Crystal record: La2ZnCd3 (P-6m2)

La2ZnCd3 was derived from GdCd2 (P6/mmm) by replacing Gd by La, then replacing 25% of the Cd by Zn in an ordered pattern.

Method
Our DFT code relaxed the cell in r2SCAN, with our DFT code's soft PAW datasets, plane waves to 500 eV, Gaussian smearing of 0.1 eV. That geometry also served for LDA+SOC (VASP). A copy was also relaxed with the hybrid HSE06 (our DFT code) and PBEsol (our DFT code).

Computing times, on virtual CPUs of a shared AMD EPYC server
Method | k-points | One run
r2SCAN (our DFT code) | 9×9×6 | 64 s on 1 CPU
PBEsol (our DFT code) | 9×9×6 | 35 s on 1 CPU
LDA+SOC (VASP) | 9×9×6 | not given
rSCAN (VASP) | 9×9×6 | not given
HSE06 (our DFT code) | 7×7×5 | 71 s on 6 CPUs
One run is the wall time to compute the 6-atom cell from scratch, at fixed geometry with those k-points, plus any analysis of its bands, orbitals and charges, which differs between methods.

HSE06 tends to make a metal's bands too wide and its moments too large, so a GGA is often nearer to measurement. The density of states is a broadened average over interpolated bands, and can be 20% or more from the value at the Fermi level itself.

Structure
data_La2ZnCd3
_symmetry_space_group_name_H-M 'P-6m2'
_symmetry_Int_Tables_number 187
_cell_length_a 4.988
_cell_length_b 4.988
_cell_length_c 7.186
_cell_angle_alpha 90
_cell_angle_beta 90
_cell_angle_gamma 120
loop_
_atom_site_label
_atom_site_fract_x
_atom_site_fract_y
_atom_site_fract_z
Zn1 0.3333 0.6667 0
Cd1 0.3333 0.6667 0.5
Cd2 0.6667 0.3333 0
Cd3 0.6667 0.3333 0.5
La1 0 0 0.2426

Stability
At 0 K, r2SCAN finds no imaginary vibration at the zone centre, though the machine-learned potential PET-OMat-S finds it unstable, with imaginary vibration in a supercell of 48 atoms (down to 28i cm⁻¹). Its r2SCAN energy of mixing from LaCd2 and LaZn2 in the P6/mmm structure is +22 meV/atom.

Properties
Property | r2SCAN | HSE06 | PBEsol | LDA+SOC
Formation energy (eV/atom) | −0.383 | −0.393 | −0.347 | n/a
Volume per atom (Å³) | 25.81 | 26.30 | 24.38 | n/a
Bulk modulus (GPa) | n/a | 46 | 54 | n/a
Density of states within 0.4 eV of E_F (states/eV per atom) | 0.76 | 0.68 | 0.72 | 0.83
Shear modulus (GPa) | n/a | 24 | 29 | n/a
Debye temperature from elasticity (K) | n/a | 206 | 222 | n/a

It has no band gap in r2SCAN. It has none in HSE06 either.